Relaxed structures: PtSiCSn

Hydrostatic pressure was applied to PtSiCSn. The atoms and the lattice relaxed at each pressure.

PtSiCSn (P3m1), at 3 GPa, relaxed in PBE:
{"group": "P3m1", "cell": {"a": 3.275, "c": 13.992}, "sites": [["C", "1a", 0, 0, 0.2457], ["C", "1c", "2/3", "1/3", 0.0229], ["Pt", "1b", "1/3", "2/3", 0.8096], ["Pt", "1c", "2/3", "1/3", 0.472], ["Si", "1a", 0, 0, 0.3752], ["Si", "1b", "1/3", "2/3", 0.979], ["Sn", "1c", "2/3", "1/3", 0.1798], ["Sn", "1c", "2/3", "1/3", 0.6678]]}

PtSiCSn (P3m1), at 6 GPa, relaxed in PBE:
{"group": "P3m1", "cell": {"a": 3.242, "c": 13.958}, "sites": [["C", "1a", 0, 0, 0.2459], ["C", "1c", "2/3", "1/3", 0.0229], ["Pt", "1b", "1/3", "2/3", 0.8101], ["Pt", "1c", "2/3", "1/3", 0.473], ["Si", "1a", 0, 0, 0.3749], ["Si", "1b", "1/3", "2/3", 0.9789], ["Sn", "1c", "2/3", "1/3", 0.179], ["Sn", "1c", "2/3", "1/3", 0.6673]]}

PtSiCSn (P3m1), at 9 GPa, relaxed in PBE:
{"group": "P3m1", "cell": {"a": 3.212, "c": 13.926}, "sites": [["C", "1a", 0, 0, 0.246], ["C", "1c", "2/3", "1/3", 0.0229], ["Pt", "1b", "1/3", "2/3", 0.8105], ["Pt", "1c", "2/3", "1/3", 0.474], ["Si", "1a", 0, 0, 0.3746], ["Si", "1b", "1/3", "2/3", 0.9788], ["Sn", "1c", "2/3", "1/3", 0.1783], ["Sn", "1c", "2/3", "1/3", 0.667]]}

PtSiCSn (P3m1), at 12 GPa, relaxed in PBE:
{"group": "P3m1", "cell": {"a": 3.184, "c": 13.897}, "sites": [["C", "1a", 0, 0, 0.2461], ["C", "1c", "2/3", "1/3", 0.0229], ["Pt", "1b", "1/3", "2/3", 0.8109], ["Pt", "1c", "2/3", "1/3", 0.4748], ["Si", "1a", 0, 0, 0.3743], ["Si", "1b", "1/3", "2/3", 0.9787], ["Sn", "1c", "2/3", "1/3", 0.1777], ["Sn", "1c", "2/3", "1/3", 0.6667]]}
